Relaxed structures: Ge5Si3

One point defect at a time was put into Ge5Si3: Si vacancy (site 3 of 3); Si interstitial. The perfect cell has 32 atoms. Its lattice was held, and the atoms relaxed.

Ge5Si3 (R3m), relaxed in r2SCAN (VASP):
{"group": "R3m", "cell": {"a": 3.942, "c": 38.61}, "sites": [["Ge", "3a", 0, 0, 0.0621], ["Ge", "3a", 0, 0, 0.2492], ["Ge", "3a", 0, 0, 0.313], ["Ge", "3a", 0, 0, 0.4999], ["Ge", "3a", 0, 0, 0.7508], ["Si", "3a", 0, 0, 0], ["Si", "3a", 0, 0, 0.5622], ["Si", "3a", 0, 0, 0.8128]]}

A neutral Si vacancy (site 3 of 3) in Ge5Si3 (R3m), 32-atom cell, relaxed in r2SCAN (VASP):
{"group": "R3m", "cell": {"a": 7.885, "c": 38.61}, "sites": [["Ge", "3a", 0, 0, 0.2624], ["Ge", "3a", 0, 0, 0.5618], ["Ge", "3a", 0, 0, 0.7502], ["Ge", "3a", 0, 0, 0.8153], ["Ge", "3a", 0, 0, 0.9994], ["Ge", "9b", 0, 0.5, 0.7486], ["Ge", "9b", 0.0003, 0.5002, 0.8128], ["Ge", "9b", 0.1683, 0.3367, 0.5823], ["Ge", "9b", 0.1732, 0.3464, 0.3319], ["Ge", "9b", 0.1745, 0.3489, 0.8971], ["Si", "3a", 0, 0, 0.0616], ["Si", "3a", 0, 0, 0.4997], ["Si", "9b", 0.1667, 0.3335, 0.3945], ["Si", "9b", 0.1685, 0.3369, 0.644], ["Si", "9b", 0.1688, 0.3376, 0.8344]]}

A neutral Si vacancy (site 3 of 3) in Ge5Si3 (R3m), 32-atom cell, relaxed in PBEsol (GPAW):
{"group": "R3m", "cell": {"a": 7.904, "c": 38.7}, "sites": [["Ge", "3a", 0, 0, 0.2322], ["Ge", "3a", 0, 0, 0.5013], ["Ge", "3a", 0, 0, 0.6858], ["Ge", "3a", 0, 0, 0.7526], ["Ge", "3a", 0, 0, 0.9378], ["Ge", "9b", 0.0005, 0.5002, 0.7517], ["Ge", "9b", 0.0037, 0.5018, 0.2495], ["Ge", "9b", 0.0181, 0.5091, 0.9353], ["Ge", "9b", 0.1668, 0.3336, 0.0208], ["Ge", "9b", 0.1762, 0.3523, 0.8374], ["Si", "3a", 0, 0, 0.4389], ["Si", "3a", 0, 0, 0], ["Si", "9b", 0.0049, 0.5025, 0.9985], ["Si", "9b", 0.1677, 0.3355, 0.521], ["Si", "9b", 0.1688, 0.3376, 0.7739]]}

A neutral Si interstitial in Ge5Si3 (R3m), 32-atom cell, relaxed in r2SCAN (VASP):
{"group": "R3m", "cell": {"a": 7.885, "c": 38.61}, "sites": [["Ge", "3a", 0, 0, 0.004], ["Ge", "3a", 0, 0, 0.2551], ["Ge", "3a", 0, 0, 0.5663], ["Ge", "3a", 0, 0, 0.756], ["Ge", "3a", 0, 0, 0.8193], ["Ge", "9b", 0.0012, 0.5006, 0.8184], ["Ge", "9b", 0.0096, 0.5048, 0.7547], ["Ge", "9b", 0.1667, 0.3334, 0.588], ["Ge", "9b", 0.1669, 0.3339, 0.8999], ["Ge", "9b", 0.1709, 0.3417, 0.3368], ["Si", "3a", 0, 0, 0.066], ["Si", "3a", 0, 0, 0.3176], ["Si", "3a", 0, 0, 0.3815], ["Si", "3a", 0, 0, 0.5044], ["Si", "9b", 0.1669, 0.3339, 0.8384], ["Si", "9b", 0.1675, 0.3351, 0.6496], ["Si", "9b", 0.1682, 0.3365, 0.4001]]}

A neutral Si interstitial in Ge5Si3 (R3m), 32-atom cell, relaxed in PBEsol (GPAW):
{"group": "R3m", "cell": {"a": 7.904, "c": 38.7}, "sites": [["Ge", "3a", 0, 0, 0.2588], ["Ge", "3a", 0, 0, 0.509], ["Ge", "3a", 0, 0, 0.6935], ["Ge", "3a", 0, 0, 0.7567], ["Ge", "3a", 0, 0, 0.9467], ["Ge", "9b", 0.007, 0.5035, 0.5095], ["Ge", "9b", 0.1669, 0.3338, 0.5916], ["Ge", "9b", 0.167, 0.334, 0.028], ["Ge", "9b", 0.167, 0.334, 0.2798], ["Ge", "9b", 0.1707, 0.3415, 0.0918], ["Si", "3a", 0, 0, 0.0086], ["Si", "3a", 0, 0, 0.133], ["Si", "3a", 0, 0, 0.1965], ["Si", "3a", 0, 0, 0.4471], ["Si", "9b", 0.0008, 0.5004, 0.0081], ["Si", "9b", 0.0026, 0.5013, 0.1964], ["Si", "9b", 0.0053, 0.5026, 0.4461]]}
